Crystal record: La3Co2Ga5Sn4 (Immm)

The starting structure is that of Ho3Pt2Ga9 (Immm), with Pt replaced by Co, Ho replaced by La, and the Ga on one of its sites replaced by Sn.

Method
VASP relaxed the atoms and the lattice in PBE, with PBE PAW potentials (Co, Ga_d, Sn_d, La), a 520 eV cutoff, Gaussian smearing of 0.1 eV and 6×6×6 k-points along the computed cell's own vectors. The spins are collinear and spin–orbit coupling is left out, so no moment has an orbital part. An atom's moment is the part within a sphere round it, so the atoms' moments needn't add up to the cell's.

Computing times, on virtual CPUs of a shared Intel Xeon server
Method | k-points | Work | Runs | Total CPU time
PBE (VASP) | 6×6×6 | 1 cell of 14 atoms, relaxed | 7 | 19 h
A total includes any relaxation, mostly from another method's geometry, and further runs for band edges, spin states, other properties or references, whose cells and meshes can differ.

The PBE formation energy is against the pure elements, each relaxed by the same method, and has no fitted corrections. In a test on known compounds, such values lay typically 0.05 eV per atom from measured enthalpies, and over 0.18 in one case of ten. It doesn't show whether the crystal is stable against other compounds.

Structure
The crystal is orthorhombic (Immm). Its 14-atom cell in extended XYZ format, in Å:
14
Lattice="4.3535 0 0 -2.1767 5.503 6.4328 2.1767 -5.503 6.4328" pbc="T T T"
Co 0 2.421 6.433
Co 4.353 -2.421 6.433
Ga 2.177 0 6.433
Ga 2.177 -2.285 7.786
Ga 2.177 2.285 5.08
Ga 2.177 2.285 7.786
Ga 2.177 -2.285 5.08
Sn 2.177 -1.561 10.734
Sn 2.177 1.561 2.132
Sn 2.177 1.561 10.734
Sn 2.177 -1.561 2.132
La 0 0 0
La 0 0 4.222
La 0 0 8.643

Spin moments in μB, in the same order of atoms:
PBE: 0.00 0.00 0.00 0.00 0.00 0.00 0.00 0.00 0.00 0.00 0.00 0.00 0.00 0.00

Results
Net spin moment of the 14-atom cell: PBE gives 0.00 μB
Formation energy: PBE gives −0.463 eV/atom
Volume: PBE gives 22.02 Å³ per atom

In PBE the state given has no atom with a moment of 0.1 μB or more, and no gap or one of under 0.1 eV. Its spins started with sizes of 2.5 μB on Co. The crystal was first relaxed from a start with parallel spins, and two other patterns of signs were then tried at that geometry. Both ended with much the same moments as the first. An order that wasn't tried may lie lower. The relaxation kept the symmetry of the atoms and their starting spins. Any distortions of under 0.02 Å were then averaged out.